Mg2Zn3CdSe4Te2 (Cm)

Mg2Zn3CdSe4Te2 was modelled from MgZn2Se2Te (Cmc21; itself made from ZnSe by substitution) by replacing 25% of the Zn by Cd in an ordered pattern.

VASP relaxed the cell in r2SCAN, with PBE PAW potentials (Mg, Zn, Se, Cd, Te), a 450 eV cutoff, Gaussian smearing of 0.02 eV. That geometry also served for the hybrid HSE06@PBE (GPAW). A copy was also relaxed with PBEsol (VASP).

Computing times, on virtual CPUs of a shared Intel Xeon server
Method | k-points | One run
r2SCAN (VASP) | 6×4×6 | not given
r2SCAN (GPAW) | 6×4×6 | 18 min on 8 CPUs
PBEsol (VASP) | 6×4×6 | not given
HSE06@PBE (GPAW) | 3×2×3 | 5.5 min on 4 CPUs
One run is the wall time to compute the 12-atom cell from scratch, at fixed geometry with those k-points, plus any analysis of its bands, orbitals and charges, which differs between methods.

Spin-orbit coupling is left out of the properties listed below, though the crystal holds Te.

data_Mg2Zn3CdSe4Te2
_symmetry_space_group_name_H-M 'Cm'
_symmetry_Int_Tables_number 8
_cell_length_a 22.014
_cell_length_b 4.216
_cell_length_c 6.93
_cell_angle_alpha 90
_cell_angle_beta 90.3
_cell_angle_gamma 90
loop_
_atom_site_label
_atom_site_fract_x
_atom_site_fract_y
_atom_site_fract_z
Mg1 0.0533 0 0.9912
Mg2 0.9442 0 0.4923
Cd1 0.7157 0 0.0159
Zn1 0.2847 0 0.5182
Zn2 0.6052 0 0.4913
Zn3 0.396 0 0.9892
Se1 0.0562 0 0.6149
Se2 0.6022 0 0.1351
Se3 0.3913 0 0.6323
Se4 0.9438 0 0.1145
Te1 0.7199 0 0.6139
Te2 0.2875 0 0.1413

At 0 K, the machine-learned potential MACE-MPA-0 finds no imaginary vibration in a supercell of 24 atoms. Its r2SCAN energy of mixing from MgZn2Se2Te and MgCd2Se2Te in the Cmc21 structure is +12 meV/atom.

Band gap (eV): r2SCAN gives 1.29, HSE06@PBE gives 1.55, PBEsol gives 0.73
Formation energy (eV/atom): r2SCAN gives −0.921, PBEsol gives −0.722
Volume per atom (Å³): r2SCAN gives 26.80, PBEsol gives 26.41
Harmonic-mean electron mass (m_e): r2SCAN gives 0.149, PBEsol gives 0.111

In r2SCAN the gap is direct; the valence edge is mainly Te p; the conduction edge is mainly Zn s and Se s.